Relaxed structures: Zn4SnGeO8

In Zn4SnGeO8, one Zn atom in 8 was replaced by Al or Cd. All runs used one cell of 28 atoms, in which the atoms and the lattice relaxed.

Zn4SnGeO8 (I-4m2), relaxed in SOGGA (VASP):
{"group": "I-4m2", "cell": {"a": 6.003, "c": 8.486}, "sites": [["Ge", "2c", 0, 0.5, 0.25], ["O", "8i", 0, 0.2544, 0.1272], ["O", "8i", 0, 0.2666, 0.6333], ["Sn", "2b", 0, 0, 0.5], ["Zn", "8i", 0, 0.2496, 0.8753]]}

Al substituting for Zn in Zn4SnGeO8 (I-4m2), 1 in 8, relaxed in PBEsol (VASP):
28
Lattice="0 -4.2317 -4.2317 -0.0391 -4.2742 4.2742 -8.4891 -0.0389 0.0389" pbc="T T T"
O -7.389 -3.199 -3.105
O -3.136 -3.133 -2.962
Ge -6.315 -2.149 -2.082
O -7.39 -5.423 -1.06
O -3.18 -5.167 -1.061
O -5.162 -3.18 -1.052
Al -3.182 -3.177 -1.054
O -1.278 -3.135 -1.097
O -3.136 -1.27 -1.099
Zn -5.342 -5.348 -0.984
O -7.389 -1.127 -1.033
Sn -0.069 -4.261 0.029
Sn -4.238 -0.074 0.074
O -3.18 -3.17 0.936
O -1.08 -1.045 1.045
Zn -1.078 -7.44 1.084
O -5.329 -5.362 1.131
Zn -3.228 -5.329 1.097
Zn -5.342 -3.247 1.116
Zn -7.443 -1.111 1.111
O -1.192 -5.413 1.181
O -7.39 -3.172 1.191
O -5.4 -1.202 1.202
Ge -2.16 -2.087 2.087
Zn -1.078 -5.315 3.208
O -5.341 -3.17 3.17
O -1.19 -3.173 3.173
Zn -7.433 -3.253 3.253

Al substituting for Zn in Zn4SnGeO8 (I-4m2), 1 in 8, relaxed in SOGGA (VASP):
28
Lattice="0 -4.2221 -4.2221 -0.0401 -4.2653 4.2653 -8.4705 -0.04 0.04" pbc="T T T"
O -7.372 -3.193 -3.096
O -3.128 -3.125 -2.956
Ge -6.301 -2.146 -2.076
O -7.375 -5.412 -1.056
O -3.173 -5.157 -1.059
Al -3.175 -3.171 -1.052
O -1.274 -3.127 -1.095
O -3.128 -1.266 -1.097
Zn -5.33 -5.337 -0.979
O -5.152 -3.174 -1.049
O -7.372 -1.126 -1.029
Sn -0.07 -4.251 0.029
Sn -4.229 -0.075 0.075
O -3.173 -3.163 0.935
O -1.08 -1.044 1.044
Zn -1.076 -7.425 1.08
O -5.32 -5.353 1.131
Zn -3.223 -5.316 1.094
Zn -5.33 -3.243 1.115
Zn -7.428 -1.108 1.108
O -1.19 -5.401 1.179
O -7.375 -3.166 1.19
O -5.389 -1.201 1.201
Ge -2.157 -2.083 2.083
Zn -1.076 -5.302 3.203
Zn -7.418 -3.249 3.249
O -5.329 -3.164 3.164
O -1.19 -3.166 3.166

Al substituting for Zn in Zn4SnGeO8 (I-4m2), 1 in 8, relaxed in r2SCAN (VASP):
28
Lattice="0 -4.2377 -4.2377 -0.04 -4.2688 4.2688 -8.485 -0.0398 0.0398" pbc="T T T"
O -7.381 -3.199 -3.101
O -3.14 -3.139 -2.96
Ge -6.312 -2.154 -2.084
O -7.389 -5.42 -1.062
O -3.178 -5.163 -1.065
O -5.163 -3.176 -1.062
Al -3.182 -3.178 -1.059
O -1.28 -3.142 -1.096
O -3.14 -1.278 -1.099
Zn -5.337 -5.357 -0.991
O -7.381 -1.137 -1.039
Sn -0.066 -4.257 0.019
Sn -4.226 -0.076 0.076
O -3.178 -3.173 0.925
O -1.08 -1.047 1.047
Zn -1.085 -7.438 1.074
O -5.334 -5.366 1.129
Zn -3.218 -5.328 1.09
Zn -5.337 -3.246 1.119
Zn -7.432 -1.11 1.11
O -1.179 -5.407 1.169
O -7.389 -3.175 1.182
O -5.392 -1.197 1.197
Ge -2.17 -2.081 2.081
Zn -1.085 -5.312 3.2
Zn -7.438 -3.248 3.248
O -5.337 -3.175 3.175
O -1.198 -3.163 3.163

Cd substituting for Zn in Zn4SnGeO8 (I-4m2), 1 in 8, relaxed in PBEsol (VASP):
28
Lattice="0 -4.3012 -4.3012 0.0178 -4.289 4.289 -8.5528 0.0178 -0.0178" pbc="T T T"
O -7.403 -5.434 -1.186
O -0.993 -3.115 -1.186
O -3.198 -5.51 -1.072
Zn -5.36 -5.383 -1.097
O -5.515 -3.205 -1.096
Cd -3.229 -3.255 -1.046
Sn -8.49 -4.27 -0.032
O -7.455 -7.475 1.039
Zn -1.028 -7.502 1.044
O -3.086 -7.42 1.028
O -5.369 -5.378 1.076
Zn -3.183 -5.373 1.071
O -1.106 -5.412 1.111
Zn -5.36 -3.204 1.082
O -7.403 -3.115 1.133
Zn -7.479 -1.05 1.05
O -5.391 -1.121 1.121
O -1.096 -1.113 1.113
O -3.198 -3.229 1.209
Ge -6.451 -6.414 2.113
Ge -2.103 -2.176 2.176
O -3.086 -5.329 3.119
O -5.443 -3.133 3.133
O -7.455 -5.34 3.174
Zn -1.028 -5.345 3.2
Zn -7.486 -3.195 3.195
O -1.031 -3.21 3.21
Sn -4.273 -4.249 4.249

Cd substituting for Zn in Zn4SnGeO8 (I-4m2), 1 in 8, relaxed in SOGGA (VASP):
28
Lattice="0 -4.2928 -4.2928 0.0185 -4.2795 4.2795 -8.5345 0.0186 -0.0186" pbc="T T T"
O -7.387 -5.423 -1.186
O -0.99 -3.109 -1.184
O -3.191 -5.5 -1.07
Zn -5.346 -5.37 -1.096
O -5.506 -3.199 -1.094
Cd -3.222 -3.25 -1.043
Sn -8.471 -4.26 -0.032
O -7.437 -7.458 1.035
Zn -1.024 -7.487 1.04
O -3.078 -7.404 1.025
Zn -7.463 -1.046 1.046
O -5.356 -5.366 1.073
Zn -3.177 -5.361 1.068
O -1.104 -5.402 1.109
Zn -5.346 -3.197 1.077
O -7.387 -3.107 1.13
O -5.38 -1.117 1.117
O -1.094 -1.109 1.109
O -3.191 -3.222 1.207
Ge -6.436 -6.4 2.107
Ge -2.098 -2.171 2.171
O -3.078 -5.318 3.112
O -5.431 -3.125 3.125
O -7.437 -5.328 3.166
Zn -1.024 -5.333 3.194
Zn -7.469 -3.188 3.188
O -1.028 -3.202 3.202
Sn -4.263 -4.238 4.238

Cd substituting for Zn in Zn4SnGeO8 (I-4m2), 1 in 8, relaxed in r2SCAN (VASP):
28
Lattice="0 -4.3044 -4.3044 0.0155 -4.2934 4.2934 -8.5566 0.0156 -0.0156" pbc="T T T"
O -7.41 -5.439 -1.178
O -0.987 -3.12 -1.185
O -3.196 -5.518 -1.076
Zn -5.364 -5.39 -1.099
O -5.519 -3.206 -1.099
Cd -3.227 -3.259 -1.046
Sn -8.494 -4.274 -0.03
O -7.458 -7.48 1.049
Zn -1.032 -7.501 1.045
O -3.094 -7.431 1.026
O -5.377 -5.391 1.086
Zn -3.19 -5.381 1.077
O -1.108 -5.41 1.105
Zn -5.364 -3.205 1.086
O -7.41 -3.126 1.135
Zn -7.489 -1.06 1.06
O -5.395 -1.118 1.118
O -1.101 -1.12 1.12
O -3.196 -3.228 1.213
Ge -6.455 -6.423 2.119
Ge -2.105 -2.181 2.181
O -3.094 -5.33 3.126
O -5.441 -3.14 3.14
O -7.458 -5.353 3.175
Zn -1.032 -5.35 3.196
Zn -7.484 -3.202 3.202
O -1.034 -3.21 3.21
Sn -4.278 -4.255 4.255
